Relaxed structures: BaScAuTe3

Biaxial strain was applied to BaScAuTe3 in the (001) plane. Positive strain is tensile. Indices refer to the conventional cell of the ordered crystal (Cmcm). The atoms and the rest of the lattice relaxed, so that the only stress is the imposed one.

BaScAuTe3 (Cmcm), relaxed in HSE06:
{"group": "Cmcm", "cell": {"a": 4.388, "b": 14.846, "c": 11.213}, "sites": [["Au", "4c", 0, 0.4611, 0.75], ["Ba", "4c", 0, 0.2394, 0.25], ["Sc", "4a", 0, 0, 0], ["Te", "4c", 0, 0.076, 0.75], ["Te", "8f", 0, 0.3664, 0.5415]]}

BaScAuTe3 (Cmcm), -0.8% biaxial strain in the (001) plane, relaxed in HSE06:
{"group": "Cmcm", "cell": {"a": 4.353, "b": 14.727, "c": 11.261}, "sites": [["Au", "4c", 0, 0.4596, 0.25], ["Ba", "4c", 0, 0.2396, 0.75], ["Sc", "4a", 0, 0, 0], ["Te", "4c", 0, 0.076, 0.25], ["Te", "8f", 0, 0.3655, 0.0414]]}

BaScAuTe3 (Cmcm), -0.8% biaxial strain in the (001) plane, relaxed in PBEsol:
{"group": "Cmcm", "cell": {"a": 4.297, "b": 14.48, "c": 11.083}, "sites": [["Au", "4c", 0, 0.46, 0.25], ["Ba", "4c", 0, 0.2382, 0.75], ["Sc", "4a", 0, 0, 0], ["Te", "4c", 0, 0.0774, 0.25], ["Te", "8f", 0, 0.3629, 0.0404]]}

BaScAuTe3 (Cmcm), -0.8% biaxial strain in the (001) plane, relaxed in r2SCAN:
{"group": "Cmcm", "cell": {"a": 4.364, "b": 14.748, "c": 11.318}, "sites": [["Au", "4c", 0, 0.4579, 0.75], ["Ba", "4c", 0, 0.2399, 0.25], ["Sc", "4a", 0, 0, 0], ["Te", "4c", 0, 0.0749, 0.75], ["Te", "8f", 0, 0.3654, 0.5419]]}

BaScAuTe3 (Cmcm), -1.6% biaxial strain in the (001) plane, relaxed in HSE06:
{"group": "Cmcm", "cell": {"a": 4.318, "b": 14.608, "c": 11.311}, "sites": [["Au", "4c", 0, 0.4581, 0.75], ["Ba", "4c", 0, 0.2397, 0.25], ["Sc", "4a", 0, 0, 0], ["Te", "4c", 0, 0.076, 0.75], ["Te", "8f", 0, 0.3646, 0.5413]]}

BaScAuTe3 (Cmcm), -1.6% biaxial strain in the (001) plane, relaxed in PBEsol:
{"group": "Cmcm", "cell": {"a": 4.262, "b": 14.363, "c": 11.133}, "sites": [["Au", "4c", 0, 0.4585, 0.75], ["Ba", "4c", 0, 0.2383, 0.25], ["Sc", "4a", 0, 0, 0], ["Te", "4c", 0, 0.0774, 0.75], ["Te", "8f", 0, 0.362, 0.5403]]}

BaScAuTe3 (Cmcm), -1.6% biaxial strain in the (001) plane, relaxed in r2SCAN:
{"group": "Cmcm", "cell": {"a": 4.328, "b": 14.629, "c": 11.371}, "sites": [["Au", "4c", 0, 0.4565, 0.75], ["Ba", "4c", 0, 0.24, 0.25], ["Sc", "4a", 0, 0, 0], ["Te", "4c", 0, 0.075, 0.75], ["Te", "8f", 0, 0.3645, 0.5418]]}

BaScAuTe3 (Cmcm), -2.4% biaxial strain in the (001) plane, relaxed in HSE06:
{"group": "Cmcm", "cell": {"a": 4.283, "b": 14.49, "c": 11.362}, "sites": [["Au", "4c", 0, 0.4568, 0.75], ["Ba", "4c", 0, 0.2398, 0.25], ["Sc", "4a", 0, 0, 0], ["Te", "4c", 0, 0.076, 0.75], ["Te", "8f", 0, 0.3636, 0.5413]]}

BaScAuTe3 (Cmcm), -2.4% biaxial strain in the (001) plane, relaxed in PBEsol:
{"group": "Cmcm", "cell": {"a": 4.228, "b": 14.246, "c": 11.184}, "sites": [["Au", "4c", 0, 0.4571, 0.25], ["Ba", "4c", 0, 0.2385, 0.75], ["Sc", "4a", 0, 0, 0], ["Te", "4c", 0, 0.0773, 0.25], ["Te", "8f", 0, 0.361, 0.0402]]}

BaScAuTe3 (Cmcm), -2.4% biaxial strain in the (001) plane, relaxed in r2SCAN:
{"group": "Cmcm", "cell": {"a": 4.293, "b": 14.51, "c": 11.423}, "sites": [["Au", "4c", 0, 0.4552, 0.75], ["Ba", "4c", 0, 0.2401, 0.25], ["Sc", "4a", 0, 0, 0], ["Te", "4c", 0, 0.075, 0.75], ["Te", "8f", 0, 0.3636, 0.5417]]}

BaScAuTe3 (Cmcm), -2.4% biaxial strain in the (001) plane, other dimensions held, relaxed in HSE06:
{"group": "Cmcm", "cell": {"a": 4.283, "b": 14.49, "c": 11.213}, "sites": [["Au", "4c", 0, 0.4578, 0.75], ["Ba", "4c", 0, 0.2397, 0.25], ["Sc", "4a", 0, 0, 0], ["Te", "4c", 0, 0.0765, 0.75], ["Te", "8f", 0, 0.3632, 0.5403]]}

BaScAuTe3 (Cmcm), -2.4% biaxial strain in the (001) plane, other dimensions held, relaxed in PBEsol:
{"group": "Cmcm", "cell": {"a": 4.228, "b": 14.246, "c": 11.035}, "sites": [["Au", "4c", 0, 0.4583, 0.25], ["Ba", "4c", 0, 0.2383, 0.75], ["Sc", "4a", 0, 0, 0], ["Te", "4c", 0, 0.0781, 0.25], ["Te", "8f", 0, 0.3607, 0.0393]]}

BaScAuTe3 (Cmcm), -2.4% biaxial strain in the (001) plane, other dimensions held, relaxed in r2SCAN:
{"group": "Cmcm", "cell": {"a": 4.293, "b": 14.51, "c": 11.267}, "sites": [["Au", "4c", 0, 0.4565, 0.75], ["Ba", "4c", 0, 0.24, 0.25], ["Sc", "4a", 0, 0, 0], ["Te", "4c", 0, 0.0755, 0.75], ["Te", "8f", 0, 0.3632, 0.5408]]}
